Crystal record: Ba2Ni5Ga4 (Cmce)

The starting structure is that of Ba2Pd5Ge4 (Cmce), with Pd replaced by Ni, and Ge replaced by Ga.

Method
VASP relaxed the atoms and the lattice in PBE, with PBE PAW potentials (Ni_pv, Ga_d, Ba_sv_GW), a 520 eV cutoff, Gaussian smearing of 0.1 eV and 3×3×5 k-points along the computed cell's own vectors. The spins are collinear and spin–orbit coupling is left out, so no moment has an orbital part. An atom's moment is the part within a sphere round it, so the atoms' moments needn't add up to the cell's.

Computing times, on virtual CPUs of a shared Intel Xeon server
Method | k-points | Work | Runs | Total CPU time
PBE (VASP) | 3×3×5 | 1 cell of 22 atoms, relaxed | 7 | 7.4 h
A total includes any relaxation, mostly from another method's geometry, and further runs for band edges, spin states, other properties or references, whose cells and meshes can differ.

The PBE formation energy is against the pure elements, each relaxed by the same method, and has no fitted corrections. In a test on known compounds, such values lay typically 0.05 eV per atom from measured enthalpies, and over 0.18 in one case of ten. It doesn't show whether the crystal is stable against other compounds.

Structure
The crystal is orthorhombic (Cmce). Its 22-atom cell in fractional coordinates:
a, b, c = 8.608, 8.608, 5.775 Å; α, β, γ = 90°, 90°, 109.04°
Ni 0.0187 0.4813 0.25
Ni 0.4813 0.0187 0.75
Ni 0.9813 0.5187 0.75
Ni 0.5187 0.9813 0.25
Ni 0.2305 0.2695 0.25
Ni 0.2695 0.2305 0.75
Ni 0.7695 0.7305 0.75
Ni 0.7305 0.7695 0.25
Ni 0 0 0
Ni 0.5 0.5 0.5
Ga 0.9573 0.7063 0.0491
Ga 0.7063 0.9573 0.9509
Ga 0.2063 0.4573 0.5491
Ga 0.4573 0.2063 0.4509
Ga 0.0427 0.2937 0.9509
Ga 0.2937 0.0427 0.0491
Ga 0.7937 0.5427 0.4509
Ga 0.5427 0.7937 0.5491
Ba 0.3626 0.6374 0.0418
Ba 0.6374 0.3626 0.9582
Ba 0.1374 0.8626 0.5418
Ba 0.8626 0.1374 0.4582

Spin moments in μB, in the same order of atoms:
PBE: 0.00 0.00 0.00 0.00 0.00 0.00 0.00 0.00 0.00 0.00 0.00 0.00 0.00 0.00 0.00 0.00 0.00 0.00 0.00 0.00 0.00 0.00

Results
Property | Method and value
Net spin moment of the 22-atom cell | PBE gives 0.00 μB
Formation energy | PBE gives −0.328 eV/atom
Volume | PBE gives 18.39 Å³ per atom

In PBE the state given has no atom with a moment of 0.1 μB or more, and no gap or one of under 0.1 eV. Its spins started with sizes of 1.5 μB on Ni. The crystal was first relaxed from a start with parallel spins, and two other patterns of signs were then tried at that geometry. Both ended with much the same moments as the first. An order that wasn't tried may lie lower. The relaxation kept the symmetry of the atoms and their starting spins. Any distortions of under 0.02 Å were then averaged out.